Relaxed structures: Al4C2Ge

Hydrostatic pressure was applied to Al4C2Ge. The atoms and the lattice relaxed at each pressure.

Al4C2Ge (R3m), unstable to distortion according to a learned potential, relaxed in LAK (VASP):
{"group": "R3m", "cell": {"a": 3.215, "c": 33.546}, "sites": [["Al", "3a", 0, 0, 0.1117], ["Al", "3a", 0, 0, 0.317], ["Al", "3a", 0, 0, 0.7102], ["Al", "3a", 0, 0, 0.8387], ["C", "3a", 0, 0, 0.0142], ["C", "3a", 0, 0, 0.7679], ["Ge", "3a", 0, 0, 0.2403]]}

Al4C2Ge (R3m), at 1.5 GPa, relaxed in PBE (VASP):
{"group": "R3m", "cell": {"a": 3.216, "c": 33.701}, "sites": [["Al", "3a", 0, 0, 0.1611], ["Al", "3a", 0, 0, 0.2898], ["Al", "3a", 0, 0, 0.6833], ["Al", "3a", 0, 0, 0.8889], ["C", "3a", 0, 0, 0.2318], ["C", "3a", 0, 0, 0.9857], ["Ge", "3a", 0, 0, 0.7593]]}

Al4C2Ge (R3m), at 3 GPa, relaxed in PBE (VASP):
{"group": "R3m", "cell": {"a": 3.202, "c": 33.498}, "sites": [["Al", "3a", 0, 0, 0.161], ["Al", "3a", 0, 0, 0.2898], ["Al", "3a", 0, 0, 0.6835], ["Al", "3a", 0, 0, 0.8886], ["C", "3a", 0, 0, 0.2317], ["C", "3a", 0, 0, 0.9859], ["Ge", "3a", 0, 0, 0.7595]]}

Al4C2Ge (R3m), at 6 GPa, relaxed in PBE (VASP):
{"group": "R3m", "cell": {"a": 3.177, "c": 33.146}, "sites": [["Al", "3a", 0, 0, 0.1119], ["Al", "3a", 0, 0, 0.3161], ["Al", "3a", 0, 0, 0.7102], ["Al", "3a", 0, 0, 0.8393], ["C", "3a", 0, 0, 0.0138], ["C", "3a", 0, 0, 0.7685], ["Ge", "3a", 0, 0, 0.2401]]}

Al4C2Ge (R3m), at 6 GPa, relaxed in LAK (VASP):
{"group": "R3m", "cell": {"a": 3.165, "c": 32.874}, "sites": [["Al", "3a", 0, 0, 0.1608], ["Al", "3a", 0, 0, 0.2898], ["Al", "3a", 0, 0, 0.6837], ["Al", "3a", 0, 0, 0.8875], ["C", "3a", 0, 0, 0.2317], ["C", "3a", 0, 0, 0.9863], ["Ge", "3a", 0, 0, 0.7603]]}
